Relaxed structures: Hf2TiS4Se2

The amount of Cl in Hf2TiS4Se2 was varied, by putting it in place of one S atom (next to 3 Ti) in cells of 36 and 9 atoms. In each cell the atoms and the lattice relaxed.

Hf2TiS4Se2 (P-3m1), relaxed in LDA (GPAW):
{"group": "P-3m1", "cell": {"a": 3.522, "c": 17.115}, "sites": [["Hf", "2c", 0, 0, 0.3207], ["S", "2d", "1/3", "2/3", 0.078], ["S", "2d", "1/3", "2/3", 0.7633], ["Se", "2d", "1/3", "2/3", 0.4177], ["Ti", "1a", 0, 0, 0]]}

Hf2TiS4Se2 (P-3m1), relaxed in vdW-DF2 (VASP):
{"group": "P-3m1", "cell": {"a": 3.724, "c": 18.417}, "sites": [["Hf", "2c", 0, 0, 0.3195], ["S", "2d", "1/3", "2/3", 0.0724], ["S", "2d", "1/3", "2/3", 0.7578], ["Se", "2d", "1/3", "2/3", 0.4101], ["Ti", "1a", 0, 0, 0]]}

Hf2TiS4Se2 (P-3m1), relaxed in HSE06+D3(BJ) (VASP):
{"group": "P-3m1", "cell": {"a": 3.549, "c": 17.094}, "sites": [["Hf", "2c", 0, 0, 0.3215], ["S", "2d", "1/3", "2/3", 0.0774], ["S", "2d", "1/3", "2/3", 0.7623], ["Se", "2d", "1/3", "2/3", 0.4174], ["Ti", "1a", 0, 0, 0]]}

Cl substituting for S (next to 3 Ti) in Hf2TiS4Se2 (P-3m1), 25% Cl, spin-polarized, relaxed in r2SCAN+D3(BJ) (VASP):
9
Lattice="3.6265 0 0 -1.8132 3.1406 0 0 0 17.8631" pbc="T T T"
Cl 0 2.094 1.378
S 1.813 1.047 4.374
Hf 0 0 5.786
Se 0 2.094 7.406
Se 1.813 1.047 10.494
Hf 0 0 12.121
S 0 2.094 13.524
S 1.813 1.047 16.512
Ti 0 0 17.721

Cl substituting for S (next to 3 Ti) in Hf2TiS4Se2 (P-3m1), 25% Cl, spin-polarized, relaxed in rev-vdW-DF2 (VASP):
9
Lattice="3.6139 0 0 -1.8069 3.1297 0 0 0 17.7914" pbc="T T T"
Cl 0 2.086 1.376
S 1.807 1.043 4.339
Hf 0 0 5.772
Se 0 2.086 7.424
Se 1.807 1.043 10.418
Hf 0 0 12.075
S 0 2.086 13.502
S 1.807 1.043 16.413
Ti 0 0 17.637

Cl substituting for S (next to 3 Ti) in Hf2TiS4Se2 (P-3m1), 25% Cl, spin-polarized, relaxed in LDA (GPAW):
9
Lattice="3.5443 0 0 -1.7722 3.0695 0 0 0 17.2772" pbc="T T T"
Cl 0 2.046 1.352
S 1.772 1.023 4.175
Hf 0 0 5.611
Se 0 2.046 7.252
Se 1.772 1.023 10.075
Hf 0 0 11.72
S 0 2.046 13.15
S 1.772 1.023 15.911
Ti 0 0 17.139

Cl substituting for S (next to 3 Ti) in Hf2TiS4Se2 (P-3m1), 25% Cl, spin-polarized, relaxed in vdW-DF2 (VASP) (doubtful):
9
Lattice="3.7489 0 0 -1.8744 3.2466 0 0 0 18.4455" pbc="T T T"
Cl 0 2.164 1.408
S 1.874 1.082 4.51
Hf 0 0 5.925
Se 0 2.164 7.582
Se 1.874 1.082 10.883
Hf 0 0 12.544
S 0 2.164 13.954
S 1.874 1.082 17.114
Ti 0 0 18.308
